Relaxed structures: Nb3GaN

Biaxial strain was applied to Nb3GaN in the (001) plane. Positive strain is tensile. Indices refer to the conventional cell of the ordered crystal (Cmcm). The atoms and the rest of the lattice relaxed, so that the only stress is the imposed one.

Nb3GaN (Cmcm), -1.6% biaxial strain in the (001) plane, relaxed in r2SCAN:
{"group": "Cmcm", "cell": {"a": 3.247, "b": 10.392, "c": 8.431}, "sites": [["Ga", "4c", 0, 0.2555, 0.25], ["N", "4a", 0, 0, 0], ["Nb", "4c", 0, 0.0447, 0.75], ["Nb", "8f", 0, 0.3658, 0.5496]]}

Nb3GaN (Cmcm), -1.6% biaxial strain in the (001) plane, relaxed in PBEsol:
{"group": "Cmcm", "cell": {"a": 3.221, "b": 10.325, "c": 8.392}, "sites": [["Ga", "4c", 0, 0.2545, 0.25], ["N", "4a", 0, 0, 0], ["Nb", "4c", 0, 0.0445, 0.75], ["Nb", "8f", 0, 0.3666, 0.5488]]}

Nb3GaN (Cmcm), -1.6% biaxial strain in the (001) plane, relaxed in HSE06:
{"group": "Cmcm", "cell": {"a": 3.229, "b": 10.37, "c": 8.389}, "sites": [["Ga", "4c", 0, 0.2556, 0.25], ["N", "4a", 0, 0, 0], ["Nb", "4c", 0, 0.044, 0.75], ["Nb", "8f", 0, 0.3665, 0.5493]]}

Nb3GaN (Cmcm), -0.8% biaxial strain in the (001) plane, relaxed in r2SCAN:
{"group": "Cmcm", "cell": {"a": 3.274, "b": 10.477, "c": 8.378}, "sites": [["Ga", "4c", 0, 0.2559, 0.25], ["N", "4a", 0, 0, 0], ["Nb", "4c", 0, 0.0457, 0.75], ["Nb", "8f", 0, 0.3664, 0.5501]]}

Nb3GaN (Cmcm), -0.8% biaxial strain in the (001) plane, relaxed in PBEsol:
{"group": "Cmcm", "cell": {"a": 3.247, "b": 10.409, "c": 8.34}, "sites": [["Ga", "4c", 0, 0.2549, 0.25], ["N", "4a", 0, 0, 0], ["Nb", "4c", 0, 0.0456, 0.75], ["Nb", "8f", 0, 0.3673, 0.5494]]}

Nb3GaN (Cmcm), -0.8% biaxial strain in the (001) plane, relaxed in HSE06:
{"group": "Cmcm", "cell": {"a": 3.255, "b": 10.454, "c": 8.339}, "sites": [["Ga", "4c", 0, 0.2561, 0.25], ["N", "4a", 0, 0, 0], ["Nb", "4c", 0, 0.0449, 0.75], ["Nb", "8f", 0, 0.367, 0.5498]]}

Nb3GaN (Cmcm), +0.8% biaxial strain in the (001) plane, relaxed in r2SCAN:
{"group": "Cmcm", "cell": {"a": 3.327, "b": 10.646, "c": 8.28}, "sites": [["Ga", "4c", 0, 0.2566, 0.25], ["N", "4a", 0, 0, 0], ["Nb", "4c", 0, 0.0479, 0.75], ["Nb", "8f", 0, 0.3675, 0.5514]]}

Nb3GaN (Cmcm), +0.8% biaxial strain in the (001) plane, relaxed in PBEsol:
{"group": "Cmcm", "cell": {"a": 3.299, "b": 10.577, "c": 8.244}, "sites": [["Ga", "4c", 0, 0.2557, 0.25], ["N", "4a", 0, 0, 0], ["Nb", "4c", 0, 0.0477, 0.75], ["Nb", "8f", 0, 0.3688, 0.5507]]}

Nb3GaN (Cmcm), +0.8% biaxial strain in the (001) plane, relaxed in HSE06:
{"group": "Cmcm", "cell": {"a": 3.307, "b": 10.623, "c": 8.247}, "sites": [["Ga", "4c", 0, 0.2568, 0.25], ["N", "4a", 0, 0, 0], ["Nb", "4c", 0, 0.0466, 0.75], ["Nb", "8f", 0, 0.3683, 0.551]]}

Nb3GaN (Cmcm), +1.6% biaxial strain in the (001) plane, relaxed in r2SCAN:
{"group": "Cmcm", "cell": {"a": 3.353, "b": 10.73, "c": 8.233}, "sites": [["Ga", "4c", 0, 0.2569, 0.25], ["N", "4a", 0, 0, 0], ["Nb", "4c", 0, 0.049, 0.75], ["Nb", "8f", 0, 0.3681, 0.5521]]}

Nb3GaN (Cmcm), +1.6% biaxial strain in the (001) plane, relaxed in PBEsol:
{"group": "Cmcm", "cell": {"a": 3.325, "b": 10.661, "c": 8.198}, "sites": [["Ga", "4c", 0, 0.256, 0.25], ["N", "4a", 0, 0, 0], ["Nb", "4c", 0, 0.0488, 0.75], ["Nb", "8f", 0, 0.3696, 0.5515]]}

Nb3GaN (Cmcm), +1.6% biaxial strain in the (001) plane, relaxed in HSE06:
{"group": "Cmcm", "cell": {"a": 3.334, "b": 10.707, "c": 8.203}, "sites": [["Ga", "4c", 0, 0.2572, 0.25], ["N", "4a", 0, 0, 0], ["Nb", "4c", 0, 0.0475, 0.75], ["Nb", "8f", 0, 0.369, 0.5518]]}

Nb3GaN (Cmcm), +1.6% biaxial strain in the (001) plane, other dimensions held, relaxed in r2SCAN:
{"group": "Cmcm", "cell": {"a": 3.353, "b": 10.73, "c": 8.327}, "sites": [["Ga", "4c", 0, 0.2569, 0.25], ["N", "4a", 0, 0, 0], ["Nb", "4c", 0, 0.0473, 0.75], ["Nb", "8f", 0, 0.3682, 0.5514]]}

Nb3GaN (Cmcm), +1.6% biaxial strain in the (001) plane, other dimensions held, relaxed in PBEsol:
{"group": "Cmcm", "cell": {"a": 3.325, "b": 10.661, "c": 8.292}, "sites": [["Ga", "4c", 0, 0.2559, 0.25], ["N", "4a", 0, 0, 0], ["Nb", "4c", 0, 0.0472, 0.75], ["Nb", "8f", 0, 0.3696, 0.5507]]}

Nb3GaN (Cmcm), +1.6% biaxial strain in the (001) plane, other dimensions held, relaxed in HSE06:
{"group": "Cmcm", "cell": {"a": 3.334, "b": 10.707, "c": 8.292}, "sites": [["Ga", "4c", 0, 0.2571, 0.25], ["N", "4a", 0, 0, 0], ["Nb", "4c", 0, 0.046, 0.75], ["Nb", "8f", 0, 0.369, 0.551]]}
